Relaxed structures: Ru9Pt

Hydrostatic pressure was applied to Ru9Pt. The atoms and the lattice relaxed at each pressure.

Ru9Pt (P-6m2), at 2.5 GPa, relaxed in r2SCAN (VASP):
{"group": "P-6m2", "cell": {"a": 2.708, "c": 21.471}, "sites": [["Pt", "1b", 0, 0, 0.5], ["Ru", "1c", "1/3", "2/3", 0], ["Ru", "2g", 0, 0, 0.0987], ["Ru", "2g", 0, 0, 0.2973], ["Ru", "2h", "1/3", "2/3", 0.1982], ["Ru", "2h", "1/3", "2/3", 0.3936]]}

Ru9Pt (P-6m2), at 2.5 GPa, relaxed in PBEsol (VASP):
{"group": "P-6m2", "cell": {"a": 2.692, "c": 21.352}, "sites": [["Pt", "1b", 0, 0, 0.5], ["Ru", "1c", "1/3", "2/3", 0], ["Ru", "2g", 0, 0, 0.0988], ["Ru", "2g", 0, 0, 0.2974], ["Ru", "2h", "1/3", "2/3", 0.1983], ["Ru", "2h", "1/3", "2/3", 0.3939]]}

Ru9Pt (P-6m2), at 5 GPa, relaxed in r2SCAN (VASP):
{"group": "P-6m2", "cell": {"a": 2.701, "c": 21.421}, "sites": [["Pt", "1b", 0, 0, 0.5], ["Ru", "1c", "1/3", "2/3", 0], ["Ru", "2g", 0, 0, 0.0987], ["Ru", "2g", 0, 0, 0.2973], ["Ru", "2h", "1/3", "2/3", 0.1982], ["Ru", "2h", "1/3", "2/3", 0.3937]]}

Ru9Pt (P-6m2), at 5 GPa, relaxed in PBEsol (VASP):
{"group": "P-6m2", "cell": {"a": 2.685, "c": 21.305}, "sites": [["Pt", "1b", 0, 0, 0.5], ["Ru", "1c", "1/3", "2/3", 0], ["Ru", "2g", 0, 0, 0.0988], ["Ru", "2g", 0, 0, 0.2974], ["Ru", "2h", "1/3", "2/3", 0.1983], ["Ru", "2h", "1/3", "2/3", 0.394]]}

Ru9Pt (P-6m2), at 10 GPa, relaxed in r2SCAN (VASP):
{"group": "P-6m2", "cell": {"a": 2.689, "c": 21.327}, "sites": [["Pt", "1b", 0, 0, 0.5], ["Ru", "1c", "1/3", "2/3", 0], ["Ru", "2g", 0, 0, 0.0988], ["Ru", "2g", 0, 0, 0.2974], ["Ru", "2h", "1/3", "2/3", 0.1983], ["Ru", "2h", "1/3", "2/3", 0.3939]]}

Ru9Pt (P-6m2), at 10 GPa, relaxed in PBEsol (VASP):
{"group": "P-6m2", "cell": {"a": 2.673, "c": 21.215}, "sites": [["Pt", "1b", 0, 0, 0.5], ["Ru", "1c", "1/3", "2/3", 0], ["Ru", "2g", 0, 0, 0.0988], ["Ru", "2g", 0, 0, 0.2975], ["Ru", "2h", "1/3", "2/3", 0.1983], ["Ru", "2h", "1/3", "2/3", 0.3942]]}
